Tetragonal SrInCrO4 from first principles

The starting structure is that of Sr2CuO4 (I4/mmm), with half of the Sr replaced by In and Cu replaced by Cr in one ordered arrangement.

VASP relaxed the cell in r2SCAN, with PBE PAW potentials (O, Cr, Sr_sv, In_d), a 520 eV cutoff, Gaussian smearing of 0.1 eV. A copy was also relaxed with PBEsol (VASP) and the machine-learned potential CHGNet 0.3.0.

Computing times, on virtual CPUs of a shared Intel Xeon server
Method | k-points | One run
r2SCAN (VASP) | 10×10×10 | not given
r2SCAN (GPAW) | 10×10×10 | 16 min on 8 CPUs
PBEsol (VASP) | 10×10×10 | not given
rSCAN (VASP) | 10×10×10 | not given
CHGNet 0.3.0 | n/a | under 1 s on 1 CPU
One run is the wall time to compute the 7-atom cell from scratch, at fixed geometry with those k-points, plus any analysis of its bands, orbitals and charges, which differs between methods.

A machine-learned potential finds that this structure, once disturbed, distorts and gains at least 87 meV per atom. Bulk SrInCrO4 was computed with parallel spins. At its relaxed geometry under PBEsol, one antiparallel start ends about 80 meV per magnetic atom lower, so the moment, gap and stability given are not the ground state's.

data_SrInCrO4
_symmetry_space_group_name_H-M 'I4mm'
_symmetry_Int_Tables_number 107
_cell_length_a 3.833
_cell_length_b 3.833
_cell_length_c 11.813
_cell_angle_alpha 90
_cell_angle_beta 90
_cell_angle_gamma 90
loop_
_atom_site_label
_atom_site_fract_x
_atom_site_fract_y
_atom_site_fract_z
O1 0 0.5 0.4876
O2 0 0 0.8384
O3 0 0 0.1813
Cr1 0 0 0.9994
Sr1 0 0 0.6451
In1 0 0 0.3607

Method | Band gap (eV) | Formation energy (eV/atom) | Spin moment per atom (μB) | Volume per atom (Å³)
r2SCAN | 0.02 | −2.241 | 0.43 | 12.39
PBEsol | 0.00 | −2.007 | 0.41 | 12.20
CHGNet 0.3.0 | n/a | n/a | n/a | 12.91

The r2SCAN gap is so narrow that the bands may be crossed or inverted.

At 0 K, CHGNet 0.3.0 finds it unstable, with imaginary vibration at the zone centre (down to 197i cm⁻¹).